Relaxed structures: Cu2O

Biaxial strain was applied to Cu2O in the (010) plane. Positive strain is tensile. The atoms and the rest of the lattice relaxed, so that the only stress is the imposed one.

Cu2O (Imma), unstable to distortion according to a learned potential, relaxed in r2SCAN (VASP):
{"group": "Imma", "cell": {"a": 6.62, "b": 7.477, "c": 3.151}, "sites": [["Cu", "4a", 0, 0, 0], ["Cu", "4c", 0.25, 0.25, 0.25], ["O", "4e", 0, 0.25, 0.9813]]}

Cu2O (Imma), unstable to distortion according to a learned potential, relaxed in PBEsol (VASP):
{"group": "Imma", "cell": {"a": 6.586, "b": 7.462, "c": 3.057}, "sites": [["Cu", "4a", 0, 0, 0], ["Cu", "4c", 0.25, 0.25, 0.25], ["O", "4e", 0, 0.25, 0.9703]]}

Cu2O (Imma), -0.5% biaxial strain in the (010) plane, relaxed in r2SCAN (VASP):
{"group": "Imma", "cell": {"a": 6.586, "b": 7.487, "c": 3.136}, "sites": [["Cu", "4a", 0, 0, 0], ["Cu", "4c", 0.25, 0.25, 0.25], ["O", "4e", 0, 0.25, 0.975]]}

Cu2O (Imma), -0.5% biaxial strain in the (010) plane, relaxed in PBEsol (VASP):
{"group": "Imma", "cell": {"a": 6.555, "b": 7.472, "c": 3.041}, "sites": [["Cu", "4a", 0, 0, 0], ["Cu", "4c", 0.25, 0.25, 0.25], ["O", "4e", 0, 0.25, 0.9641]]}

Cu2O (Imma), +0.5% biaxial strain in the (010) plane, relaxed in r2SCAN (VASP):
{"group": "Imma", "cell": {"a": 6.652, "b": 7.467, "c": 3.167}, "sites": [["Cu", "4a", 0, 0, 0], ["Cu", "4c", 0.25, 0.25, 0.25], ["O", "4e", 0, 0.25, 0.9878]]}

Cu2O (Imma), +0.5% biaxial strain in the (010) plane, relaxed in PBEsol (VASP):
{"group": "Imma", "cell": {"a": 6.621, "b": 7.452, "c": 3.072}, "sites": [["Cu", "4a", 0, 0, 0], ["Cu", "4c", 0.25, 0.25, 0.25], ["O", "4e", 0, 0.25, 0.9771]]}

Cu2O (Imma), +1% biaxial strain in the (010) plane, relaxed in r2SCAN (VASP):
{"group": "Imma", "cell": {"a": 6.685, "b": 7.457, "c": 3.183}, "sites": [["Cu", "4a", 0, 0, 0], ["Cu", "4c", 0.25, 0.25, 0.25], ["O", "4e", 0, 0.25, 0.9945]]}

Cu2O (Imma), +1% biaxial strain in the (010) plane, relaxed in PBEsol (VASP):
{"group": "Imma", "cell": {"a": 6.654, "b": 7.441, "c": 3.087}, "sites": [["Cu", "4a", 0, 0, 0], ["Cu", "4c", 0.25, 0.25, 0.25], ["O", "4e", 0, 0.25, 0.9838]]}

Cu2O (Imma), +1% biaxial strain in the (010) plane, other dimensions held, relaxed in r2SCAN (VASP):
{"group": "Imma", "cell": {"a": 6.685, "b": 7.477, "c": 3.183}, "sites": [["Cu", "4a", 0, 0, 0], ["Cu", "4c", 0.25, 0.25, 0.25], ["O", "4e", 0, 0.25, 0.9948]]}

Cu2O (Imma), +1% biaxial strain in the (010) plane, other dimensions held, relaxed in PBEsol (VASP):
{"group": "Imma", "cell": {"a": 6.654, "b": 7.462, "c": 3.087}, "sites": [["Cu", "4a", 0, 0, 0], ["Cu", "4c", 0.25, 0.25, 0.25], ["O", "4e", 0, 0.25, 0.9842]]}
